Relaxed structures: Ti5TaIn4

One point defect at a time was put into Ti5TaIn4: Ta vacancy; C interstitial. The perfect cell has 40 atoms. Its lattice was held, and the atoms relaxed.

A neutral Ta vacancy in Ti5TaIn4 (P4/mmm), 40-atom cell, relaxed in r2SCAN:
{"group": "I4/mmm", "cell": {"a": 5.956, "c": 42.436}, "sites": [["In", "4e", 0, 0, 0.0985], ["In", "4e", 0, 0, 0.1992], ["In", "4e", 0, 0, 0.3007], ["In", "4e", 0, 0, 0.4024], ["In", "8g", 0, 0.5, 0.0982], ["In", "8g", 0, 0.5, 0.1993], ["Ta", "2a", 0, 0, 0], ["Ta", "4c", 0, 0.5, 0], ["Ti", "8f", 0.25, 0.25, 0.25], ["Ti", "16m", 0.247, 0.247, 0.0455], ["Ti", "16m", 0.2493, 0.2493, 0.3513]]}

A neutral Ta vacancy in Ti5TaIn4 (P4/mmm), 40-atom cell, relaxed in PBEsol:
{"group": "I4/mmm", "cell": {"a": 5.901, "c": 42.038}, "sites": [["In", "4e", 0, 0, 0.0981], ["In", "4e", 0, 0, 0.1992], ["In", "4e", 0, 0, 0.3007], ["In", "4e", 0, 0, 0.4024], ["In", "8g", 0, 0.5, 0.0979], ["In", "8g", 0, 0.5, 0.1993], ["Ta", "2a", 0, 0, 0], ["Ta", "4c", 0, 0.5, 0], ["Ti", "8f", 0.25, 0.25, 0.25], ["Ti", "16m", 0.2488, 0.2488, 0.0453], ["Ti", "16m", 0.2493, 0.2493, 0.3514]]}

A neutral C interstitial in Ti5TaIn4 (P4/mmm), 40-atom cell, relaxed in r2SCAN:
{"group": "I4/m", "cell": {"a": 5.956, "c": 42.436}, "sites": [["C", "2a", 0, 0, 0], ["In", "16i", 0.2487, 0.2512, 0.1007], ["In", "16i", 0.2499, 0.7501, 0.2002], ["Ta", "8h", 0.2184, 0.727, 0.5], ["Ti", "4d", 0, 0.5, 0.25], ["Ti", "4e", 0, 0, 0.0488], ["Ti", "4e", 0, 0, 0.1507], ["Ti", "4e", 0, 0, 0.2501], ["Ti", "4e", 0, 0, 0.3493], ["Ti", "4e", 0, 0, 0.4515], ["Ti", "8g", 0, 0.5, 0.0495], ["Ti", "8g", 0, 0.5, 0.1503]]}

A neutral C interstitial in Ti5TaIn4 (P4/mmm), 40-atom cell, relaxed in PBEsol:
{"group": "I4/m", "cell": {"a": 5.901, "c": 42.038}, "sites": [["C", "2b", 0, 0, 0.5], ["In", "16i", 0.2486, 0.251, 0.3992], ["In", "16i", 0.25, 0.75, 0.2998], ["Ta", "8h", 0.2171, 0.728, 0], ["Ti", "4d", 0, 0.5, 0.25], ["Ti", "4e", 0, 0, 0.049], ["Ti", "4e", 0, 0, 0.1506], ["Ti", "4e", 0, 0, 0.25], ["Ti", "4e", 0, 0, 0.3493], ["Ti", "4e", 0, 0, 0.4509], ["Ti", "8g", 0, 0.5, 0.0496], ["Ti", "8g", 0, 0.5, 0.1504]]}
